Crystal record: TaOTe (Cmmm)

This crystal was built from TaOSe (Cmmm; itself made from NbO2 by substitution) by replacing Se by Te.

Method
The DFT code relaxed the cell in PBE, with the DFT code's soft PAW datasets, plane waves to 420 eV, Gaussian smearing of 0.1 eV. A copy was also relaxed with the machine-learned potential SevenNet-0 and r2SCAN.

Computing times, on virtual CPUs of a shared Intel Xeon (Granite Rapids) server
Method | k-points | One run
PBE | 7×7×12 | 92 s on 1 CPU
r2SCAN | 7×7×12 | 2 min on 1 CPU
SevenNet-0 | n/a | under 1 s on 1 CPU
One run is the wall time to compute the 6-atom cell from scratch, at fixed geometry with those k-points, plus any analysis of its bands, orbitals and charges, which differs between methods.

A machine-learned potential finds that this structure, once disturbed, distorts and gains at least 114 meV per atom. The density of states is a broadened average over interpolated bands, and can be 20% or more from the value at the Fermi level itself.

Structure
The crystal is orthorhombic (Cmmm). Its primitive cell in POSCAR format:
TaOTe
1.0
3.3906 -5.0118 0
3.3906 5.0118 0
0 0 3.3224
O Te Ta
2 2 2
Direct
0.8134 0.8134 0.5
0.1866 0.1866 0.5
0.2801 0.7199 0
0.7199 0.2801 0
0.5 0.5 0.5
0 0 0

Properties
Formation energy (eV/atom): PBE gives −1.123, SevenNet-0 gives −1.268, r2SCAN gives −1.263
Volume per atom (Å³): PBE gives 18.82, SevenNet-0 gives 18.21, r2SCAN gives 18.53
Bulk modulus (GPa): PBE gives 132, SevenNet-0 gives 133
Density of states at E_F (states/eV per atom): PBE gives 0.62, r2SCAN gives 0.53
Shear modulus (GPa): PBE gives 59, SevenNet-0 gives 39
Highest phonon at Γ (cm⁻¹): PBE gives 563, SevenNet-0 gives 489

It has no band gap in PBE, and the states at the Fermi level are mainly Ta d.

Stability
At 0 K, PBE finds no imaginary vibration at the zone centre, though SevenNet-0 finds it unstable, with imaginary vibration at the zone centre (down to 30i cm⁻¹).